Relaxed structures: NbSnS2Se2

Hydrostatic pressure was applied to NbSnS2Se2. The atoms and the lattice relaxed at each pressure.

NbSnS2Se2 (P-6m2), relaxed in LDA (SIESTA):
{"group": "P-6m2", "cell": {"a": 3.487, "c": 11.676}, "sites": [["Nb", "1e", "2/3", "1/3", 0], ["S", "2g", 0, 0, 0.1265], ["Se", "2i", "2/3", "1/3", 0.3441], ["Sn", "1b", 0, 0, 0.5]]}

NbSnS2Se2 (P-6m2), at 0.5 GPa, relaxed in r2SCAN+D3(BJ) (our DFT code):
{"group": "P-6m2", "cell": {"a": 3.518, "c": 12.216}, "sites": [["Nb", "1e", "2/3", "1/3", 0], ["S", "2g", 0, 0, 0.1221], ["Se", "2i", "2/3", "1/3", 0.3561], ["Sn", "1b", 0, 0, 0.5]]}

NbSnS2Se2 (P-6m2), at 0.5 GPa, relaxed in rVV10 (our DFT code):
{"group": "P-6m2", "cell": {"a": 3.576, "c": 12.207}, "sites": [["Nb", "1e", "2/3", "1/3", 0], ["S", "2g", 0, 0, 0.1232], ["Se", "2i", "2/3", "1/3", 0.3509], ["Sn", "1b", 0, 0, 0.5]]}

NbSnS2Se2 (P-6m2), at 0.5 GPa, relaxed in HSE06+D3(BJ) (our DFT code):
{"group": "P-6m2", "cell": {"a": 3.461, "c": 11.798}, "sites": [["Nb", "1e", "2/3", "1/3", 0], ["S", "2g", 0, 0, 0.1259], ["Se", "2i", "2/3", "1/3", 0.3516], ["Sn", "1b", 0, 0, 0.5]]}

NbSnS2Se2 (P-6m2), at 0.5 GPa, relaxed in LDA (SIESTA):
{"group": "P-6m2", "cell": {"a": 3.481, "c": 11.63}, "sites": [["Nb", "1e", "2/3", "1/3", 0], ["S", "2g", 0, 0, 0.127], ["Se", "2i", "2/3", "1/3", 0.3434], ["Sn", "1b", 0, 0, 0.5]]}

NbSnS2Se2 (P-6m2), at 1 GPa, relaxed in r2SCAN+D3(BJ) (our DFT code):
{"group": "P-6m2", "cell": {"a": 3.511, "c": 12.122}, "sites": [["Nb", "1e", "2/3", "1/3", 0], ["S", "2g", 0, 0, 0.123], ["Se", "2i", "2/3", "1/3", 0.355], ["Sn", "1b", 0, 0, 0.5]]}

NbSnS2Se2 (P-6m2), at 1 GPa, relaxed in rVV10 (our DFT code):
{"group": "P-6m2", "cell": {"a": 3.569, "c": 12.129}, "sites": [["Nb", "1e", "2/3", "1/3", 0], ["S", "2g", 0, 0, 0.124], ["Se", "2i", "2/3", "1/3", 0.3499], ["Sn", "1b", 0, 0, 0.5]]}

NbSnS2Se2 (P-6m2), at 1 GPa, relaxed in HSE06+D3(BJ) (our DFT code):
{"group": "P-6m2", "cell": {"a": 3.455, "c": 11.731}, "sites": [["Nb", "1e", "2/3", "1/3", 0], ["S", "2g", 0, 0, 0.1266], ["Se", "2i", "2/3", "1/3", 0.3507], ["Sn", "1b", 0, 0, 0.5]]}

NbSnS2Se2 (P-6m2), at 1 GPa, relaxed in LDA (SIESTA):
{"group": "P-6m2", "cell": {"a": 3.474, "c": 11.591}, "sites": [["Nb", "1e", "2/3", "1/3", 0], ["S", "2g", 0, 0, 0.1274], ["Se", "2i", "2/3", "1/3", 0.3429], ["Sn", "1b", 0, 0, 0.5]]}

NbSnS2Se2 (P-6m2), at 1.5 GPa, relaxed in r2SCAN+D3(BJ) (our DFT code):
{"group": "P-6m2", "cell": {"a": 3.504, "c": 12.04}, "sites": [["Nb", "1e", "2/3", "1/3", 0], ["S", "2g", 0, 0, 0.1238], ["Se", "2i", "2/3", "1/3", 0.3539], ["Sn", "1b", 0, 0, 0.5]]}

NbSnS2Se2 (P-6m2), at 1.5 GPa, relaxed in rVV10 (our DFT code):
{"group": "P-6m2", "cell": {"a": 3.562, "c": 12.062}, "sites": [["Nb", "1e", "2/3", "1/3", 0], ["S", "2g", 0, 0, 0.1246], ["Se", "2i", "2/3", "1/3", 0.349], ["Sn", "1b", 0, 0, 0.5]]}

NbSnS2Se2 (P-6m2), at 1.5 GPa, relaxed in HSE06+D3(BJ) (our DFT code):
{"group": "P-6m2", "cell": {"a": 3.448, "c": 11.672}, "sites": [["Nb", "1e", "2/3", "1/3", 0], ["S", "2g", 0, 0, 0.1272], ["Se", "2i", "2/3", "1/3", 0.3499], ["Sn", "1b", 0, 0, 0.5]]}

NbSnS2Se2 (P-6m2), at 1.5 GPa, relaxed in LDA (SIESTA):
{"group": "P-6m2", "cell": {"a": 3.468, "c": 11.551}, "sites": [["Nb", "1e", "2/3", "1/3", 0], ["S", "2g", 0, 0, 0.1279], ["Se", "2i", "2/3", "1/3", 0.3423], ["Sn", "1b", 0, 0, 0.5]]}

NbSnS2Se2 (P-6m2), at 2 GPa, relaxed in r2SCAN+D3(BJ) (our DFT code):
{"group": "P-6m2", "cell": {"a": 3.499, "c": 11.965}, "sites": [["Nb", "1e", "2/3", "1/3", 0], ["S", "2g", 0, 0, 0.1246], ["Se", "2i", "2/3", "1/3", 0.353], ["Sn", "1b", 0, 0, 0.5]]}

NbSnS2Se2 (P-6m2), at 2 GPa, relaxed in rVV10 (our DFT code):
{"group": "P-6m2", "cell": {"a": 3.555, "c": 12.001}, "sites": [["Nb", "1e", "2/3", "1/3", 0], ["S", "2g", 0, 0, 0.1252], ["Se", "2i", "2/3", "1/3", 0.3483], ["Sn", "1b", 0, 0, 0.5]]}

NbSnS2Se2 (P-6m2), at 2 GPa, relaxed in HSE06+D3(BJ) (our DFT code):
{"group": "P-6m2", "cell": {"a": 3.442, "c": 11.62}, "sites": [["Nb", "1e", "2/3", "1/3", 0], ["S", "2g", 0, 0, 0.1278], ["Se", "2i", "2/3", "1/3", 0.3491], ["Sn", "1b", 0, 0, 0.5]]}

NbSnS2Se2 (P-6m2), at 2 GPa, relaxed in LDA (SIESTA):
{"group": "P-6m2", "cell": {"a": 3.462, "c": 11.519}, "sites": [["Nb", "1e", "2/3", "1/3", 0], ["S", "2g", 0, 0, 0.1283], ["Se", "2i", "2/3", "1/3", 0.3418], ["Sn", "1b", 0, 0, 0.5]]}
